Relaxed structures: HfGeSi2O8

In HfGeSi2O8, every Ge atom was replaced by Ti, Zr or Sn. Each began in the structure of HfGeSi2O8, and the atoms and the lattice relaxed within its symmetry.

HfGeSi2O8 (I-4m2), unstable to distortion according to a learned potential, relaxed in PBE (GPAW):
{"group": "I-4m2", "cell": {"a": 6.459, "c": 6.042}, "sites": [["Ge", "2c", 0, 0.5, 0.25], ["Hf", "2a", 0, 0, 0], ["O", "8i", 0, 0.1917, 0.3158], ["O", "8i", 0, 0.3158, 0.9364], ["Si", "2b", 0, 0, 0.5], ["Si", "2d", 0, 0.5, 0.75]]}

HfTiSi2O8 (I-4m2), relaxed in PBE (GPAW):
{"group": "I-4m2", "cell": {"a": 6.529, "c": 5.978}, "sites": [["Hf", "2a", 0, 0, 0], ["O", "8i", 0, 0.1905, 0.3178], ["O", "8i", 0, 0.3169, 0.9372], ["Si", "2b", 0, 0, 0.5], ["Si", "2d", 0, 0.5, 0.75], ["Ti", "2c", 0, 0.5, 0.25]]}

HfZrSi2O8 (I-4m2), relaxed in PBE (GPAW):
{"group": "I-4m2", "cell": {"a": 6.666, "c": 6.03}, "sites": [["Hf", "2a", 0, 0, 0], ["O", "8i", 0, 0.1841, 0.3177], ["O", "8i", 0, 0.3154, 0.9316], ["Si", "2b", 0, 0, 0.5], ["Si", "2d", 0, 0.5, 0.75], ["Zr", "2c", 0, 0.5, 0.25]]}

HfSnSi2O8 (I-4m2), relaxed in PBE (GPAW):
{"group": "I-4m2", "cell": {"a": 6.626, "c": 6.066}, "sites": [["Hf", "2a", 0, 0, 0], ["O", "8i", 0, 0.1836, 0.3153], ["O", "8i", 0, 0.3147, 0.9316], ["Si", "2b", 0, 0, 0.5], ["Si", "2d", 0, 0.5, 0.75], ["Sn", "2c", 0, 0.5, 0.25]]}

HfSnSi2O8 (I-4m2), held on the lattice of HfGeSi2O8, relaxed in PBE (GPAW):
{"group": "I-4m2", "cell": {"a": 6.459, "c": 6.042}, "sites": [["Hf", "2a", 0, 0, 0], ["O", "8i", 0, 0.1861, 0.3162], ["O", "8i", 0, 0.3133, 0.931], ["Si", "2b", 0, 0, 0.5], ["Si", "2d", 0, 0.5, 0.75], ["Sn", "2c", 0, 0.5, 0.25]]}
